Relaxed structures: ScInN2

Biaxial strain was applied to ScInN2 in the (001) plane. Positive strain is tensile. Indices refer to the conventional cell of the ordered crystal (Pmm2). On the cubic axes of the simpler crystal in which Sc and In aren't told apart, (001) is of the type {110}. The atoms and the rest of the lattice relaxed, so that the only stress is the imposed one.

ScInN2 (Pmm2), -1.5% biaxial strain in the (001) plane, relaxed in PBEsol (VASP):
{"group": "Pmm2", "cell": {"a": 3.189, "b": 4.517, "c": 9.718}, "sites": [["In", "1a", 0, 0, 0.0044], ["In", "1a", 0, 0, 0.6676], ["In", "1d", 0.5, 0.5, 0.496], ["N", "1b", 0, 0.5, 0.3214], ["N", "1b", 0, 0.5, 0.6701], ["N", "1b", 0, 0.5, 0.9987], ["N", "1c", 0.5, 0, 0.1775], ["N", "1c", 0.5, 0, 0.4955], ["N", "1c", 0.5, 0, 0.8359], ["Sc", "1a", 0, 0, 0.332], ["Sc", "1d", 0.5, 0.5, 0.1666], ["Sc", "1d", 0.5, 0.5, 0.8343]]}

ScInN2 (Pmm2), -0.75% biaxial strain in the (001) plane, relaxed in PBEsol (VASP):
{"group": "Pmm2", "cell": {"a": 3.213, "b": 4.551, "c": 9.669}, "sites": [["In", "1a", 0, 0, 0.0044], ["In", "1a", 0, 0, 0.6675], ["In", "1d", 0.5, 0.5, 0.4962], ["N", "1b", 0, 0.5, 0.3216], ["N", "1b", 0, 0.5, 0.67], ["N", "1b", 0, 0.5, 0.9986], ["N", "1c", 0.5, 0, 0.1774], ["N", "1c", 0.5, 0, 0.4956], ["N", "1c", 0.5, 0, 0.8358], ["Sc", "1a", 0, 0, 0.3321], ["Sc", "1d", 0.5, 0.5, 0.1667], ["Sc", "1d", 0.5, 0.5, 0.8342]]}

ScInN2 (Pmm2), +0.75% biaxial strain in the (001) plane, relaxed in PBEsol (VASP):
{"group": "Pmm2", "cell": {"a": 3.262, "b": 4.62, "c": 9.582}, "sites": [["In", "1a", 0, 0, 0.0042], ["In", "1a", 0, 0, 0.6672], ["In", "1d", 0.5, 0.5, 0.4965], ["N", "1b", 0, 0.5, 0.3219], ["N", "1b", 0, 0.5, 0.6699], ["N", "1b", 0, 0.5, 0.9984], ["N", "1c", 0.5, 0, 0.1774], ["N", "1c", 0.5, 0, 0.4957], ["N", "1c", 0.5, 0, 0.8356], ["Sc", "1a", 0, 0, 0.3324], ["Sc", "1d", 0.5, 0.5, 0.1669], ["Sc", "1d", 0.5, 0.5, 0.8339]]}

ScInN2 (Pmm2), +1.5% biaxial strain in the (001) plane, relaxed in PBEsol (VASP):
{"group": "Pmm2", "cell": {"a": 3.286, "b": 4.655, "c": 9.543}, "sites": [["In", "1a", 0, 0, 0.0041], ["In", "1a", 0, 0, 0.6671], ["In", "1d", 0.5, 0.5, 0.4967], ["N", "1b", 0, 0.5, 0.322], ["N", "1b", 0, 0.5, 0.6698], ["N", "1b", 0, 0.5, 0.9983], ["N", "1c", 0.5, 0, 0.1773], ["N", "1c", 0.5, 0, 0.4957], ["N", "1c", 0.5, 0, 0.8356], ["Sc", "1a", 0, 0, 0.3325], ["Sc", "1d", 0.5, 0.5, 0.167], ["Sc", "1d", 0.5, 0.5, 0.8338]]}

ScInN2 (Pmm2), +1.5% biaxial strain in the (001) plane, other dimensions held, relaxed in PBEsol (VASP):
{"group": "Pmm2", "cell": {"a": 3.286, "b": 4.655, "c": 9.624}, "sites": [["In", "1a", 0, 0, 0.004], ["In", "1a", 0, 0, 0.6671], ["In", "1d", 0.5, 0.5, 0.4968], ["N", "1b", 0, 0.5, 0.3218], ["N", "1b", 0, 0.5, 0.6699], ["N", "1b", 0, 0.5, 0.9984], ["N", "1c", 0.5, 0, 0.1774], ["N", "1c", 0.5, 0, 0.4956], ["N", "1c", 0.5, 0, 0.8356], ["Sc", "1a", 0, 0, 0.3322], ["Sc", "1d", 0.5, 0.5, 0.1672], ["Sc", "1d", 0.5, 0.5, 0.834]]}
